Relaxed structures: SnSe

Biaxial strain was applied to SnSe in the (110) plane. Positive strain is tensile. The atoms and the rest of the lattice relaxed, so that the only stress is the imposed one.

SnSe (Fm-3m), -2.4% biaxial strain in the (110) plane, relaxed in PBE (VASP):
{"group": "Immm", "cell": {"a": 4.18, "b": 4.359, "c": 5.912}, "sites": [["Se", "2c", 0, 0, 0.5], ["Sn", "2a", 0, 0, 0]]}

SnSe (Fm-3m), -1.2% biaxial strain in the (110) plane, relaxed in PBE (VASP):
{"group": "Immm", "cell": {"a": 4.232, "b": 4.321, "c": 5.985}, "sites": [["Se", "2c", 0, 0, 0.5], ["Sn", "2a", 0, 0, 0]]}

SnSe (Fm-3m), +1.2% biaxial strain in the (110) plane, relaxed in PBE (VASP):
{"group": "Immm", "cell": {"a": 4.247, "b": 4.335, "c": 6.13}, "sites": [["Se", "2c", 0, 0, 0.5], ["Sn", "2a", 0, 0, 0]]}

SnSe (Fm-3m), +2.4% biaxial strain in the (110) plane, relaxed in PBE (VASP):
{"group": "Immm", "cell": {"a": 4.213, "b": 4.386, "c": 6.203}, "sites": [["Se", "2c", 0, 0, 0.5], ["Sn", "2a", 0, 0, 0]]}

SnSe (Fm-3m), +2.4% biaxial strain in the (110) plane, other dimensions held, relaxed in PBE (VASP):
{"group": "Immm", "cell": {"a": 4.283, "b": 4.386, "c": 6.203}, "sites": [["Se", "2c", 0, 0, 0.5], ["Sn", "2a", 0, 0, 0]]}
